Relaxed structures: MgZnO2

A uniaxial stress strained MgZnO2 along [0001]. Positive strain is tensile. The atoms and the rest of the lattice relaxed, so that the only stress is the imposed one.

MgZnO2 (P3m1), -1% uniaxial strain along [0001], relaxed in PBE (VASP):
{"group": "P3m1", "cell": {"a": 3.31, "c": 5.156}, "sites": [["Mg", "1a", 0, 0, 0.5075], ["O", "1a", 0, 0, 0.1195], ["O", "1b", "1/3", "2/3", 0.6115], ["Zn", "1b", "1/3", "2/3", 0.0008]]}

MgZnO2 (P3m1), -2% uniaxial strain along [0001], relaxed in PBE (VASP):
{"group": "P3m1", "cell": {"a": 3.32, "c": 5.104}, "sites": [["Mg", "1a", 0, 0, 0.5092], ["O", "1a", 0, 0, 0.1177], ["O", "1b", "1/3", "2/3", 0.6097], ["Zn", "1b", "1/3", "2/3", 0.0027]]}

MgZnO2 (P3m1), -3% uniaxial strain along [0001], relaxed in PBE (VASP):
{"group": "P3m1", "cell": {"a": 3.331, "c": 5.052}, "sites": [["Mg", "1a", 0, 0, 0.5111], ["O", "1a", 0, 0, 0.1156], ["O", "1b", "1/3", "2/3", 0.6078], ["Zn", "1b", "1/3", "2/3", 0.0049]]}

MgZnO2 (P3m1), -3% uniaxial strain along [0001], other dimensions held, relaxed in PBE (VASP):
{"group": "P3m1", "cell": {"a": 3.3, "c": 5.052}, "sites": [["Mg", "1a", 0, 0, 0.5101], ["O", "1a", 0, 0, 0.117], ["O", "1b", "1/3", "2/3", 0.6086], ["Zn", "1b", "1/3", "2/3", 0.0037]]}
